Ca2Zn7Cu5Ge4 (Fmm2)

Ca2Zn7Cu5Ge4 was derived from CaCu6Si2 (P4/mmm) by replacing Si by Ge, then replacing 58.3% of the Cu by Zn in an ordered pattern.

How was it computed?
r2SCAN: meta-GGA DFT (our DFT code), gave the structure
HSE06: hybrid DFT (our DFT code), relaxed for itself
PBEsol: plane-wave DFT (our DFT code), relaxed for itself

Computing times, on virtual CPUs of a shared AMD EPYC server
Method | k-points | One run
r2SCAN (our DFT code) | 5×5×5 | 3.6 min on 1 CPU
r2SCAN (VASP) | 5×5×5 | not given
PBEsol (our DFT code) | 5×5×5 | 2.5 min on 1 CPU
r2SCAN (our DFT code, second run) | 5×5×5 | 2.4 min on 1 CPU
HSE06 (our DFT code) | 5×5×5 | 2.5 min on 12 CPUs
One run is the wall time to compute the 18-atom cell from scratch, at fixed geometry with those k-points, plus any analysis of its bands, orbitals and charges, which differs between methods.

HSE06 tends to make a metal's bands too wide and its moments too large, so a GGA is often nearer to measurement. The density of states is a broadened average over interpolated bands, and can be 20% or more from the value at the Fermi level itself.

Where are the atoms?
The crystal is orthorhombic (Fmm2). Its primitive cell in POSCAR format:
Ca2Zn7Cu5Ge4
1.0
-4.0433 4.0328 0
-4.0433 -4.0328 0
4.0433 0 8.7537
Ge Ca Cu Zn
4 2 5 7
Direct
0.0687 0.5751 0.1439
0.5751 0.0687 0.1439
0.4282 0.9216 0.8498
0.9216 0.4282 0.8498
0.0004 0.0004 0.9967
0.4963 0.4963 0.9967
0.2584 0.2584 0.5014
0.743 0.743 0.5014
0.2622 0.7408 0.503
0.7408 0.2622 0.503
0.5964 0.5964 0.6928
0.4102 0.9102 0.3204
0.9102 0.4102 0.3204
0.5898 0.0898 0.6797
0.0898 0.5898 0.6797
0.9152 0.9152 0.3304
0.4069 0.4069 0.3137
0.0867 0.0867 0.6735

What is known of its stability?
At 0 K, PBEsol finds no imaginary vibration at the zone centre. Its r2SCAN energy of mixing from CaCu6Ge2 and CaZn6Ge2 in the P4/mmm structure is −35 meV/atom.

What does the calculation predict?
Property | r2SCAN | HSE06 | PBEsol
Formation energy (eV/atom) | −0.211 | −0.206 | −0.212
Volume per atom (Å³) | 15.86 | 16.34 | 15.58
Bulk modulus (GPa) | n/a | n/a | 84
Density of states within 0.4 eV of E_F (states/eV per atom) | 0.27 | 0.24 | 0.28

It has no band gap in r2SCAN. It has none in HSE06 either.